Relaxed structures: K3NbO8

One point defect at a time was put into K3NbO8: K vacancy (12-fold site); K vacancy (8-fold site). The perfect cell has 24 atoms. Its lattice was held, and the atoms relaxed.

K3NbO8 (I-42m), relaxed in PBEsol (Quantum ESPRESSO):
{"group": "I-42m", "cell": {"a": 6.779, "c": 7.743}, "sites": [["K", "2b", 0, 0, 0.5], ["K", "4d", 0, 0.5, 0.25], ["Nb", "2a", 0, 0, 0], ["O", "8i", 0.1409, 0.1409, 0.8087], ["O", "8i", 0.2134, 0.2134, 0.9784]]}

A neutral K vacancy (12-fold site) in K3NbO8 (I-42m), 24-atom cell, spin-polarized, relaxed in PBEsol (Quantum ESPRESSO):
{"group": "P-4", "cell": {"a": 6.779, "c": 7.743}, "sites": [["K", "1a", 0, 0, 0], ["K", "1b", 0, 0, 0.5], ["K", "1d", 0.5, 0.5, 0.5], ["K", "2g", 0, 0.5, 0.7652], ["Nb", "2g", 0, 0.5, 0.2583], ["O", "4h", 0.1395, 0.3585, 0.4492], ["O", "4h", 0.142, 0.6453, 0.0701], ["O", "4h", 0.2046, 0.7223, 0.2361], ["O", "4h", 0.2142, 0.2891, 0.2806]]}

A neutral K vacancy (8-fold site) in K3NbO8 (I-42m), 24-atom cell, spin-polarized, relaxed in r2SCAN (VASP):
{"group": "P-42m", "cell": {"a": 6.815, "c": 7.745}, "sites": [["K", "1d", 0.5, 0.5, 0], ["K", "4m", 0, 0.5, 0.2771], ["Nb", "1a", 0, 0, 0], ["Nb", "1b", 0.5, 0.5, 0.5], ["O", "4n", 0.1472, 0.1472, 0.817], ["O", "4n", 0.213, 0.213, 0.9881], ["O", "4n", 0.2878, 0.2878, 0.4791], ["O", "4n", 0.3598, 0.3598, 0.3091]]}

A neutral K vacancy (8-fold site) in K3NbO8 (I-42m), 24-atom cell, spin-polarized, relaxed in PBEsol (Quantum ESPRESSO):
{"group": "P-42m", "cell": {"a": 6.779, "c": 7.743}, "sites": [["K", "1d", 0.5, 0.5, 0], ["K", "4m", 0, 0.5, 0.2771], ["Nb", "1a", 0, 0, 0], ["Nb", "1b", 0.5, 0.5, 0.5], ["O", "4n", 0.1485, 0.1485, 0.8177], ["O", "4n", 0.2134, 0.2134, 0.9883], ["O", "4n", 0.2873, 0.2873, 0.4784], ["O", "4n", 0.3588, 0.3588, 0.3095]]}
